Relaxed structures: In3AlPAs3

In In3AlPAs3, every P atom was replaced by N or Sb. Each began in the structure of In3AlPAs3, and the atoms and the lattice relaxed within its symmetry.

In3AlPAs3 (Cm), relaxed in r2SCAN (our DFT code):
{"group": "Cm", "cell": {"a": 13.945, "b": 4.205, "c": 7.277, "beta": 99.87}, "sites": [["Al", "2a", 0.4394, 0.5, 0.3059], ["As", "2a", 0.2483, 0, 0.7516], ["As", "2a", 0.2604, 0.5, 0.2508], ["As", "2a", 0.4936, 0, 0.4826], ["In", "2a", 0.1848, 0, 0.0679], ["In", "2a", 0.1858, 0.5, 0.5563], ["In", "2a", 0.4396, 0, 0.8197], ["P", "2a", 0.4982, 0.5, 0.0151]]}

In3AlPAs3 (Cm), relaxed in PBEsol (our DFT code):
{"group": "Cm", "cell": {"a": 13.899, "b": 4.193, "c": 7.251, "beta": 99.89}, "sites": [["Al", "2a", 0.4396, 0.5, 0.3059], ["As", "2a", 0.2484, 0, 0.7518], ["As", "2a", 0.2601, 0.5, 0.2505], ["As", "2a", 0.4936, 0, 0.4833], ["In", "2a", 0.1845, 0, 0.0679], ["In", "2a", 0.1859, 0.5, 0.5563], ["In", "2a", 0.4397, 0, 0.8201], ["P", "2a", 0.4982, 0.5, 0.0142]]}

In3AlPAs3 (Cm), relaxed in optPBE-vdW (VASP):
{"group": "Cm", "cell": {"a": 14.157, "b": 4.267, "c": 7.388, "beta": 99.84}, "sites": [["Al", "2a", 0.4397, 0.5, 0.305], ["As", "2a", 0.248, 0, 0.752], ["As", "2a", 0.2609, 0.5, 0.2507], ["As", "2a", 0.4934, 0, 0.4816], ["In", "2a", 0.1844, 0, 0.0685], ["In", "2a", 0.1859, 0.5, 0.5559], ["In", "2a", 0.4396, 0, 0.8202], ["P", "2a", 0.4981, 0.5, 0.0161]]}

In3AlPAs3 (Cm), relaxed in r2SCAN+D3(BJ)-ATM (our DFT code):
{"group": "Cm", "cell": {"a": 13.894, "b": 4.189, "c": 7.249, "beta": 99.87}, "sites": [["Al", "2a", 0.4394, 0.5, 0.3061], ["As", "2a", 0.2483, 0, 0.7517], ["As", "2a", 0.2604, 0.5, 0.2508], ["As", "2a", 0.4935, 0, 0.4826], ["In", "2a", 0.1847, 0, 0.068], ["In", "2a", 0.1858, 0.5, 0.5562], ["In", "2a", 0.4397, 0, 0.8196], ["P", "2a", 0.4982, 0.5, 0.015]]}

In3AlPAs3 (Cm), relaxed in HSE06 (our DFT code):
{"group": "Cm", "cell": {"a": 13.943, "b": 4.205, "c": 7.276, "beta": 99.87}, "sites": [["Al", "2a", 0.4394, 0.5, 0.3056], ["As", "2a", 0.2483, 0, 0.7517], ["As", "2a", 0.2601, 0.5, 0.2507], ["As", "2a", 0.4937, 0, 0.4831], ["In", "2a", 0.1847, 0, 0.0679], ["In", "2a", 0.1859, 0.5, 0.5565], ["In", "2a", 0.4396, 0, 0.82], ["P", "2a", 0.4983, 0.5, 0.0145]]}

In3AlPAs3 (Cm), relaxed in PBE0 (our DFT code):
{"group": "Cm", "cell": {"a": 13.931, "b": 4.201, "c": 7.27, "beta": 99.86}, "sites": [["Al", "2a", 0.4394, 0.5, 0.3057], ["As", "2a", 0.2483, 0, 0.7517], ["As", "2a", 0.26, 0.5, 0.2507], ["As", "2a", 0.4938, 0, 0.4832], ["In", "2a", 0.1847, 0, 0.0678], ["In", "2a", 0.1859, 0.5, 0.5565], ["In", "2a", 0.4396, 0, 0.82], ["P", "2a", 0.4983, 0.5, 0.0144]]}

In3AlPAs3 (Cm), relaxed in vdW-DF (SIESTA):
{"group": "Cm", "cell": {"a": 14.375, "b": 4.332, "c": 7.502, "beta": 99.82}, "sites": [["Al", "2a", 0.4395, 0.5, 0.3047], ["As", "2a", 0.248, 0, 0.7517], ["As", "2a", 0.2611, 0.5, 0.2508], ["As", "2a", 0.4932, 0, 0.4812], ["In", "2a", 0.1847, 0, 0.0683], ["In", "2a", 0.1857, 0.5, 0.5557], ["In", "2a", 0.4396, 0, 0.8205], ["P", "2a", 0.4982, 0.5, 0.0171]]}

In3AlNAs3 (Cm), relaxed in r2SCAN (our DFT code):
{"group": "Cm", "cell": {"a": 13.375, "b": 4.058, "c": 6.962, "beta": 99.85}, "sites": [["Al", "2a", 0.4479, 0.5, 0.2666], ["As", "2a", 0.2509, 0, 0.7666], ["As", "2a", 0.26, 0.5, 0.2328], ["As", "2a", 0.4936, 0, 0.4795], ["In", "2a", 0.1612, 0, 0.0678], ["In", "2a", 0.1926, 0.5, 0.5536], ["In", "2a", 0.4483, 0, 0.8583], ["N", "2a", 0.4954, 0.5, 0.0247]]}

In3AlNAs3 (Cm), relaxed in r2SCAN+D3(BJ)-ATM (our DFT code):
{"group": "Cm", "cell": {"a": 13.33, "b": 4.042, "c": 6.935, "beta": 99.87}, "sites": [["Al", "2a", 0.4478, 0.5, 0.2668], ["As", "2a", 0.2511, 0, 0.7669], ["As", "2a", 0.2601, 0.5, 0.2328], ["As", "2a", 0.4934, 0, 0.4799], ["In", "2a", 0.1611, 0, 0.0677], ["In", "2a", 0.1926, 0.5, 0.5535], ["In", "2a", 0.4485, 0, 0.8582], ["N", "2a", 0.4953, 0.5, 0.0242]]}

In3AlNAs3 (Cm), relaxed in HSE06 (our DFT code):
{"group": "Cm", "cell": {"a": 13.366, "b": 4.053, "c": 6.955, "beta": 99.82}, "sites": [["Al", "2a", 0.4481, 0.5, 0.2656], ["As", "2a", 0.2508, 0, 0.7673], ["As", "2a", 0.2598, 0.5, 0.2329], ["As", "2a", 0.4939, 0, 0.4799], ["In", "2a", 0.161, 0, 0.0685], ["In", "2a", 0.1929, 0.5, 0.554], ["In", "2a", 0.4479, 0, 0.8582], ["N", "2a", 0.4957, 0.5, 0.0235]]}

In3AlSbAs3 (Cm), relaxed in PBEsol (our DFT code):
{"group": "Cm", "cell": {"a": 14.272, "b": 4.301, "c": 7.473, "beta": 100.23}, "sites": [["Al", "2a", 0.0647, 0, 0.6743], ["As", "2a", 0.0067, 0.5, 0.5186], ["As", "2a", 0.2394, 0, 0.7389], ["As", "2a", 0.254, 0.5, 0.2555], ["In", "2a", 0.0669, 0.5, 0.2053], ["In", "2a", 0.3006, 0.5, 0.9299], ["In", "2a", 0.3178, 0, 0.442], ["Sb", "2a", 0.4999, 0.5, 0.9856]]}

In3AlSbAs3 (Cm), relaxed in optPBE-vdW (VASP):
{"group": "Cm", "cell": {"a": 14.55, "b": 4.38, "c": 7.627, "beta": 100.18}, "sites": [["Al", "2a", 0.0649, 0, 0.6749], ["As", "2a", 0.0072, 0.5, 0.5196], ["As", "2a", 0.2385, 0, 0.7386], ["As", "2a", 0.2541, 0.5, 0.2553], ["In", "2a", 0.0667, 0.5, 0.2048], ["In", "2a", 0.3007, 0.5, 0.9296], ["In", "2a", 0.3179, 0, 0.4423], ["Sb", "2a", 0, 0, 0.9849]]}

In3AlSbAs3 (Cm), relaxed in HSE06 (our DFT code):
{"group": "Cm", "cell": {"a": 14.317, "b": 4.313, "c": 7.499, "beta": 100.21}, "sites": [["Al", "2a", 0.0647, 0, 0.6748], ["As", "2a", 0.0067, 0.5, 0.5182], ["As", "2a", 0.2392, 0, 0.7392], ["As", "2a", 0.2541, 0.5, 0.2554], ["In", "2a", 0.067, 0.5, 0.2047], ["In", "2a", 0.3007, 0.5, 0.9299], ["In", "2a", 0.3176, 0, 0.4422], ["Sb", "2a", 0.5, 0.5, 0.9857]]}

In3AlSbAs3 (Cm), relaxed in PBE0 (our DFT code):
{"group": "Cm", "cell": {"a": 14.303, "b": 4.309, "c": 7.492, "beta": 100.2}, "sites": [["Al", "2a", 0.0647, 0, 0.6748], ["As", "2a", 0.0066, 0.5, 0.518], ["As", "2a", 0.2392, 0, 0.7392], ["As", "2a", 0.2541, 0.5, 0.2554], ["In", "2a", 0.067, 0.5, 0.2047], ["In", "2a", 0.3008, 0.5, 0.9299], ["In", "2a", 0.3176, 0, 0.4421], ["Sb", "2a", 0.4999, 0.5, 0.9858]]}

In3AlSbAs3 (Cm), relaxed in vdW-DF (SIESTA):
{"group": "Cm", "cell": {"a": 14.789, "b": 4.45, "c": 7.752, "beta": 100.13}, "sites": [["Al", "2a", 0.0648, 0, 0.6756], ["As", "2a", 0.0074, 0.5, 0.5196], ["As", "2a", 0.2381, 0, 0.739], ["As", "2a", 0.254, 0.5, 0.2551], ["In", "2a", 0.0666, 0.5, 0.2041], ["In", "2a", 0.301, 0.5, 0.9296], ["In", "2a", 0.3178, 0, 0.4424], ["Sb", "2a", 0.0002, 0, 0.9846]]}
